Relaxed structures: CrCo5As

One point defect at a time was put into CrCo5As: Co-on-Cr antisite; As vacancy. The perfect cell has 28 atoms. Its lattice was held, and the atoms relaxed.

CrCo5As (P4/mmm), spin-polarized, relaxed in r2SCAN (doubtful):
{"group": "P4/mmm", "cell": {"a": 3.633, "c": 6.197}, "sites": [["As", "1d", 0.5, 0.5, 0.5], ["Co", "1c", 0.5, 0.5, 0], ["Co", "4i", 0, 0.5, 0.2657], ["Cr", "1a", 0, 0, 0]]}

A neutral Co-on-Cr antisite in CrCo5As (P4/mmm), 28-atom cell, spin-polarized, relaxed in r2SCAN (doubtful):
{"group": "I4/mmm", "cell": {"a": 7.266, "c": 12.395}, "sites": [["As", "8f", 0.25, 0.25, 0.25], ["Co", "2a", 0, 0, 0], ["Co", "8h", 0.25, 0.25, 0.5], ["Co", "16n", 0, 0.2487, 0.1304], ["Co", "16n", 0, 0.2501, 0.3664], ["Cr", "2b", 0, 0, 0.5], ["Cr", "4c", 0, 0.5, 0]]}

A neutral Co-on-Cr antisite in CrCo5As (P4/mmm), 28-atom cell, spin-polarized, relaxed in PBEsol (doubtful):
{"group": "I4/mmm", "cell": {"a": 7.083, "c": 12.507}, "sites": [["As", "8f", 0.25, 0.25, 0.25], ["Co", "2a", 0, 0, 0], ["Co", "8h", 0.2499, 0.2499, 0.5], ["Co", "16n", 0, 0.2499, 0.3692], ["Co", "16n", 0, 0.251, 0.1304], ["Cr", "2b", 0, 0, 0.5], ["Cr", "4c", 0, 0.5, 0]]}

A neutral As vacancy in CrCo5As (P4/mmm), 28-atom cell, spin-polarized, relaxed in r2SCAN:
{"group": "I4/mmm", "cell": {"a": 7.266, "c": 12.395}, "sites": [["As", "2a", 0, 0, 0], ["As", "4c", 0, 0.5, 0], ["Co", "4d", 0, 0.5, 0.25], ["Co", "4e", 0, 0, 0.2474], ["Co", "16n", 0, 0.2268, 0.3987], ["Co", "16n", 0, 0.2517, 0.1178], ["Cr", "8f", 0.25, 0.25, 0.25]]}

A neutral As vacancy in CrCo5As (P4/mmm), 28-atom cell, spin-polarized, relaxed in PBEsol (doubtful):
{"group": "I4/mmm", "cell": {"a": 7.083, "c": 12.507}, "sites": [["As", "2a", 0, 0, 0], ["As", "4c", 0, 0.5, 0], ["Co", "4d", 0, 0.5, 0.25], ["Co", "4e", 0, 0, 0.2518], ["Co", "16n", 0, 0.2418, 0.384], ["Co", "16n", 0, 0.2505, 0.1186], ["Cr", "8f", 0.25, 0.25, 0.25]]}
